CaPdRuSiGe (C2221)

This crystal was built from CaPdRuGe2 (I-4m2) by replacing 50% of the Ge by Si in an ordered pattern.

How was it computed?
The geometry is from r2SCAN (our DFT code, 500 eV cutoff) under symmetry constraints. Values from the hybrid HSE06 (our DFT code) and PBEsol (our DFT code) follow a separate relaxation.

Computing times, on virtual CPUs of a shared AMD EPYC server
Method | k-points | One run
r2SCAN (our DFT code) | 6×6×6 | 98 s on 1 CPU
r2SCAN (VASP) | 6×6×6 | not given
PBEsol (our DFT code) | 6×6×6 | 63 s on 1 CPU
rMS-RPBEl (VASP) | 6×6×6 | not given
SCAN (VASP) | 6×6×6 | not given
HSE06 (our DFT code) | 6×6×6 | 84 s on 6 CPUs
One run is the wall time to compute the 10-atom cell from scratch, at fixed geometry with those k-points, plus any analysis of its bands, orbitals and charges, which differs between methods.

HSE06 tends to make a metal's bands too wide and its moments too large, so a GGA is often nearer to measurement. The density of states is a broadened average over interpolated bands, and can be 20% or more from the value at the Fermi level itself.

What does the calculation predict?
Property | r2SCAN | HSE06 | PBEsol
Formation energy (eV/atom) | −0.745 | −0.798 | −0.733
Volume per atom (Å³) | 17.50 | 17.41 | 17.17
Bulk modulus (GPa) | n/a | 118 | 121
Density of states within 0.4 eV of E_F (states/eV per atom) | 0.38 | 0.27 | 0.41
Shear modulus (GPa) | n/a | 73 | 68
Debye temperature from elasticity (K) | n/a | 424 | 409

It has no band gap in r2SCAN. It has none in HSE06 either.

What is known of its stability?
At 0 K, r2SCAN finds no imaginary vibration at the zone centre. Its r2SCAN energy of mixing from CaPdRuGe2 and CaPdRuSi2 in the I-4m2 structure is −5 meV/atom.

Where are the atoms?
The crystal is orthorhombic (C2221). Its primitive cell in POSCAR format:
CaPdRuSiGe
1.0
4.1228 4.1228 0
4.1217 -4.1217 0
-2.0614 -2.0614 -5.148
Ca Si Ge Ru Pd
2 2 2 2 2
Direct
0.0016 0 0.0032
0.4984 0.5 0.9968
0.1336 0.5 0.2672
0.3664 0 0.7328
0.6163 0 0.2327
0.8837 0.5 0.7673
0.4989 0.75 0.5
0.0011 0.25 0.5
0.001 0.75 0.5
0.499 0.25 0.5